Relaxed structures: ScInN2

In ScInN2, one Sc atom in 6 (site 3 of 3) was replaced by Ti or Hf. All runs used one cell of 24 atoms, in which the atoms and the lattice relaxed.

ScInN2 (P1), relaxed in PBEsol (Quantum ESPRESSO):
24
Lattice="0.0009 -3.5333 5.4586 -0.0005 -3.5333 -5.4586 9.143 1.7662 0.0014" pbc="T T T"
In 2.009 -3.533 -2.7
Sc 8.099 -3.534 -2.689
Sc 5.078 -1.767 -2.692
N 4.09 -3.533 -2.152
N 7.103 -1.767 -2.157
N 0.947 -5.3 -2.058
N 0.947 -1.767 -2.058
Sc 1.033 -5.3 0.033
In 7.145 -5.3 0.021
In 4.067 -3.533 0.017
Sc 1.033 -1.767 0.033
In 7.144 -1.767 0.021
In 4.067 0 0.017
N 2 -3.533 0.586
N 2 0 0.586
N 5.098 -5.3 0.679
N 8.19 -3.534 0.674
N 5.098 -1.767 0.679
N 8.19 0 0.674
In 2.009 -3.533 2.758
Sc 8.1 -3.534 2.769
Sc 5.079 -1.767 2.766
N 4.091 -3.533 3.307
N 7.104 -1.767 3.301

ScInN2 (P1), relaxed in SOGGA (VASP):
24
Lattice="0.001 -3.5374 5.4374 -0.0006 -3.5373 -5.4374 9.159 1.7682 0.0014" pbc="T T T"
In 2.013 -3.538 -2.685
Sc 8.113 -3.538 -2.674
Sc 5.086 -1.769 -2.677
N 7.115 -1.769 -2.154
N 0.949 -5.306 -2.054
N 4.096 -3.538 -2.149
N 0.949 -1.769 -2.054
Sc 1.036 -5.306 0.038
In 7.156 -5.306 0.025
In 4.074 -3.537 0.021
Sc 1.036 -1.769 0.038
In 7.156 -1.769 0.025
In 4.074 0 0.021
N 2.005 -3.538 0.579
N 2.005 0 0.579
N 5.107 -5.306 0.673
N 8.204 -3.537 0.668
N 5.107 -1.769 0.673
N 8.204 0 0.668
In 2.014 -3.538 2.752
Sc 8.113 -3.538 2.763
Sc 5.087 -1.769 2.761
N 4.097 -3.538 3.289
N 7.115 -1.769 3.284

ScInN2 (P1), relaxed in WC (SIESTA):
24
Lattice="0.0006 -3.5584 5.4889 -0.0003 -3.5583 -5.4888 9.2006 1.7788 0.0009" pbc="T T T"
In 2.019 -3.559 -2.713
Sc 8.147 -3.559 -2.705
Sc 5.114 -1.779 -2.703
N 4.13 -3.559 -2.175
N 7.149 -1.78 -2.185
N 0.938 -5.338 -2.06
N 0.937 -1.779 -2.06
Sc 1.038 -5.338 0.034
In 7.196 -5.338 0.018
In 4.09 -3.559 0.019
Sc 1.038 -1.779 0.034
In 7.196 -1.78 0.018
In 4.089 0 0.019
N 1.997 -3.558 0.578
N 1.997 0 0.578
N 5.133 -5.338 0.697
N 8.256 -3.559 0.687
N 5.133 -1.779 0.697
N 8.255 0 0.687
In 2.02 -3.559 2.776
Sc 8.148 -3.559 2.784
Sc 5.114 -1.779 2.786
N 4.13 -3.559 3.314
N 7.15 -1.78 3.303

Ti substituting for Sc (site 3 of 3) in ScInN2 (P1), 1 in 6, relaxed in r2SCAN (VASP):
24
Lattice="-0.0007 -3.543 5.5146 0.0022 -3.5442 -5.5153 9.1734 1.7698 -0.002" pbc="T T T"
N 1.909 -3.416 -4.949
In 2.021 -3.517 -2.73
Sc 8.139 -3.546 -2.683
Sc 5.107 -1.768 -2.717
N 4.1 -3.544 -2.173
N 7.151 -1.756 -2.186
N 0.986 -5.316 -1.971
N 0.94 -1.772 -2.034
Ti 1.013 -5.314 -0.019
In 7.179 -5.34 0.007
In 4.068 -3.562 0.013
Sc 1.025 -1.773 0.039
In 7.167 -1.753 0.015
In 4.066 0.016 0.021
N 1.911 -3.67 0.565
N 8.347 -3.547 0.592
N 5.129 -5.311 0.697
N 5.097 -1.778 0.678
N 8.248 -0.003 0.731
Sc 8.155 -3.545 2.743
In 2.017 -3.569 2.785
Sc 5.092 -1.777 2.78
N 4.093 -3.544 3.348
N 7.14 -1.791 3.323

Ti substituting for Sc (site 3 of 3) in ScInN2 (P1), 1 in 6, relaxed in PBEsol (Quantum ESPRESSO):
24
Lattice="-0.001 -3.5202 5.4708 0.0026 -3.5219 -5.4719 9.1096 1.7586 -0.0025" pbc="T T T"
N 1.898 -3.398 -4.914
In 2.002 -3.495 -2.708
Sc 8.08 -3.524 -2.658
Sc 5.072 -1.756 -2.695
N 4.073 -3.522 -2.162
N 7.1 -1.745 -2.173
N 0.974 -5.282 -1.957
N 0.924 -1.761 -2.016
Ti 1.008 -5.28 -0.018
In 7.133 -5.308 0.009
In 4.042 -3.538 0.012
Sc 1.021 -1.761 0.039
In 7.121 -1.741 0.016
In 4.04 0.015 0.02
N 1.899 -3.643 0.556
N 8.289 -3.524 0.59
N 5.095 -5.277 0.692
N 5.065 -1.766 0.676
N 8.197 -0.003 0.731
Sc 8.091 -3.522 2.72
In 1.999 -3.546 2.763
Sc 5.057 -1.766 2.76
N 4.065 -3.522 3.315
N 7.089 -1.78 3.293

Ti substituting for Sc (site 3 of 3) in ScInN2 (P1), 1 in 6, relaxed in SOGGA (VASP):
24
Lattice="-0.0013 -3.5239 5.453 0.0029 -3.5254 -5.454 9.1184 1.7603 -0.0031" pbc="T T T"
N 1.899 -3.398 -4.903
In 2.005 -3.497 -2.698
Sc 5.077 -1.758 -2.679
Sc 8.088 -3.527 -2.645
N 4.076 -3.525 -2.158
N 7.109 -1.746 -2.171
N 0.977 -5.287 -1.955
N 0.926 -1.763 -2.01
Ti 1.01 -5.286 -0.019
In 7.139 -5.314 0.012
In 4.044 -3.542 0.016
Sc 1.026 -1.763 0.044
In 7.128 -1.742 0.019
In 4.042 0.015 0.025
N 1.9 -3.649 0.549
N 8.298 -3.528 0.581
N 5.099 -5.283 0.689
N 5.069 -1.768 0.671
N 8.206 -0.003 0.727
Sc 8.1 -3.526 2.712
In 2.001 -3.551 2.755
Sc 5.061 -1.768 2.756
N 4.067 -3.526 3.302
N 7.096 -1.782 3.278

Ti substituting for Sc (site 3 of 3) in ScInN2 (P1), 1 in 6, relaxed in WC (SIESTA):
24
Lattice="-0.0007 -3.5473 5.4999 0.0025 -3.5491 -5.5011 9.1721 1.7719 -0.0022" pbc="T T T"
N 1.894 -3.425 -4.953
Sc 8.131 -3.551 -2.673
In 2.013 -3.52 -2.72
Sc 5.111 -1.77 -2.703
N 4.114 -3.549 -2.186
N 7.151 -1.758 -2.202
N 0.961 -5.323 -1.963
N 0.913 -1.775 -2.015
Ti 1.012 -5.321 -0.02
In 7.19 -5.35 0.006
In 4.067 -3.566 0.014
Sc 1.029 -1.775 0.043
In 7.179 -1.753 0.015
In 4.065 0.016 0.025
N 1.896 -3.67 0.546
N 8.359 -3.552 0.605
N 5.134 -5.318 0.711
N 5.102 -1.781 0.694
N 8.27 -0.002 0.745
Sc 8.144 -3.549 2.735
In 2.01 -3.575 2.78
Sc 5.096 -1.78 2.78
N 4.106 -3.549 3.322
N 7.139 -1.794 3.292

Hf substituting for Sc (site 3 of 3) in ScInN2 (P1), 1 in 6, relaxed in r2SCAN (VASP):
24
Lattice="0.0037 -3.5679 5.5368 -0.005 -3.5685 -5.5372 9.2349 1.7858 0.0074" pbc="T T T"
N 1.975 -3.526 -4.948
In 2.047 -3.553 -2.732
Sc 8.169 -3.569 -2.739
Sc 5.133 -1.782 -2.725
N 4.133 -3.567 -2.169
N 7.181 -1.784 -2.188
N 0.944 -1.783 -2.086
N 0.961 -5.352 -2.036
Hf 1.024 -5.35 0.018
In 7.198 -5.369 0.016
In 4.127 -3.57 0.021
Sc 1.025 -1.783 0.007
In 7.195 -1.768 0.018
In 4.126 0.004 0.025
N 1.98 -3.608 0.589
N 5.149 -5.349 0.709
N 8.312 -3.568 0.667
N 5.14 -1.785 0.706
N 8.294 -0.001 0.693
In 2.052 -3.581 2.805
Sc 8.179 -3.568 2.808
Sc 5.133 -1.783 2.809
N 7.183 -1.783 3.347
N 4.138 -3.566 3.371

Hf substituting for Sc (site 3 of 3) in ScInN2 (P1), 1 in 6, relaxed in PBEsol (Quantum ESPRESSO):
24
Lattice="0.0041 -3.548 5.4911 -0.0058 -3.5484 -5.4913 9.1817 1.7763 0.0084" pbc="T T T"
N 1.972 -3.52 -4.909
In 2.033 -3.536 -2.706
Sc 8.116 -3.549 -2.72
Sc 5.103 -1.773 -2.699
N 4.111 -3.547 -2.156
N 7.136 -1.777 -2.175
N 0.932 -1.772 -2.076
N 0.943 -5.321 -2.03
Hf 1.017 -5.32 0.026
In 7.158 -5.338 0.018
In 4.107 -3.547 0.023
Sc 1.023 -1.773 0.003
In 7.156 -1.758 0.02
In 4.107 0.003 0.026
N 1.978 -3.574 0.582
N 5.121 -5.319 0.707
N 8.249 -3.548 0.677
N 5.115 -1.774 0.706
N 8.253 -0.001 0.683
In 2.04 -3.558 2.785
Sc 8.124 -3.548 2.794
Sc 5.105 -1.772 2.791
N 4.118 -3.546 3.338
N 7.14 -1.77 3.315

Hf substituting for Sc (site 3 of 3) in ScInN2 (P1), 1 in 6, relaxed in SOGGA (VASP):
24
Lattice="0.0041 -3.5499 5.4707 -0.0059 -3.5503 -5.471 9.1876 1.7774 0.0084" pbc="T T T"
N 1.97 -3.515 -4.896
Sc 8.122 -3.55 -2.702
In 2.033 -3.537 -2.693
Sc 5.106 -1.774 -2.683
N 4.111 -3.549 -2.152
N 7.141 -1.776 -2.17
N 0.931 -1.773 -2.07
N 0.946 -5.324 -2.02
Hf 1.019 -5.323 0.027
In 7.164 -5.341 0.021
In 4.107 -3.55 0.026
Sc 1.024 -1.774 0.007
In 7.162 -1.759 0.023
In 4.108 0.005 0.03
N 1.976 -3.582 0.574
N 5.125 -5.321 0.702
N 8.262 -3.549 0.665
N 5.117 -1.775 0.699
N 8.259 0 0.681
In 2.04 -3.561 2.778
Sc 8.13 -3.55 2.783
Sc 5.107 -1.774 2.785
N 4.118 -3.548 3.322
N 7.145 -1.772 3.299

Hf substituting for Sc (site 3 of 3) in ScInN2 (P1), 1 in 6, relaxed in WC (SIESTA):
24
Lattice="0.0036 -3.5723 5.5212 -0.0051 -3.5728 -5.5215 9.2422 1.7882 0.0074" pbc="T T T"
N 1.966 -3.537 -4.95
In 2.044 -3.557 -2.717
Sc 8.167 -3.573 -2.732
Sc 5.142 -1.785 -2.711
N 4.153 -3.572 -2.182
N 7.186 -1.787 -2.204
N 0.92 -1.785 -2.071
N 0.932 -5.358 -2.03
Hf 1.02 -5.357 0.022
In 7.214 -5.376 0.015
In 4.13 -3.573 0.023
Sc 1.028 -1.785 0.008
In 7.212 -1.769 0.016
In 4.13 0.004 0.027
N 1.971 -3.605 0.571
N 5.159 -5.355 0.724
N 8.323 -3.572 0.686
N 5.151 -1.787 0.721
N 8.322 -0.001 0.7
In 2.05 -3.585 2.804
Sc 8.177 -3.572 2.805
Sc 5.143 -1.785 2.808
N 4.158 -3.57 3.343
N 7.188 -1.784 3.315
